Relaxed structures: CaRu2O6

In CaRu2O6, every Ca atom was replaced by Sr or Ba. Each began in the structure of CaRu2O6, and the atoms and the lattice relaxed within its symmetry.

BaRu2O6 (P-31m), relaxed in r2SCAN (our DFT code):
{"group": "P-31m", "cell": {"a": 5.294, "c": 5.479}, "sites": [["Ba", "1a", 0, 0, 0], ["O", "6k", 0, 0.3921, 0.3118], ["Ru", "2d", "1/3", "2/3", 0.5]]}

BaRu2O6 (P-31m), relaxed in PBEsol (VASP):
{"group": "P-31m", "cell": {"a": 5.282, "c": 5.409}, "sites": [["Ba", "1a", 0, 0, 0], ["O", "6k", 0, 0.3902, 0.3102], ["Ru", "2d", "1/3", "2/3", 0.5]]}

BaRu2O6 (P-31m), held on the lattice of CaRu2O6, relaxed in r2SCAN (our DFT code):
{"group": "P-31m", "cell": {"a": 5.212, "c": 4.782}, "sites": [["Ba", "1a", 0, 0, 0], ["O", "6k", 0, 0.4061, 0.2802], ["Ru", "2d", "1/3", "2/3", 0.5]]}

BaRu2O6 (P-31m), held on the lattice of CaRu2O6, relaxed in PBEsol (VASP):
{"group": "P-31m", "cell": {"a": 5.201, "c": 4.763}, "sites": [["Ba", "1a", 0, 0, 0], ["O", "6k", 0, 0.402, 0.281], ["Ru", "2d", "1/3", "2/3", 0.5]]}
